Relaxed structures: BeZn2

In BeZn2, every Zn atom was replaced by Cd or Hg. Each began in the structure of BeZn2, and the atoms and the lattice relaxed within its symmetry.

BeHg2 (Amm2), held on the lattice of BeZn2, relaxed in PBE (VASP):
{"group": "Amm2", "cell": {"a": 4.043, "b": 2.667, "c": 14.076}, "sites": [["Be", "2b", 0.5, 0, 0.2364], ["Be", "2b", 0.5, 0, 0.8666], ["Hg", "2a", 0, 0, 0.3344], ["Hg", "2a", 0, 0, 0.6761], ["Hg", "2a", 0, 0, 0.9907], ["Hg", "2b", 0.5, 0, 0.5626]]}
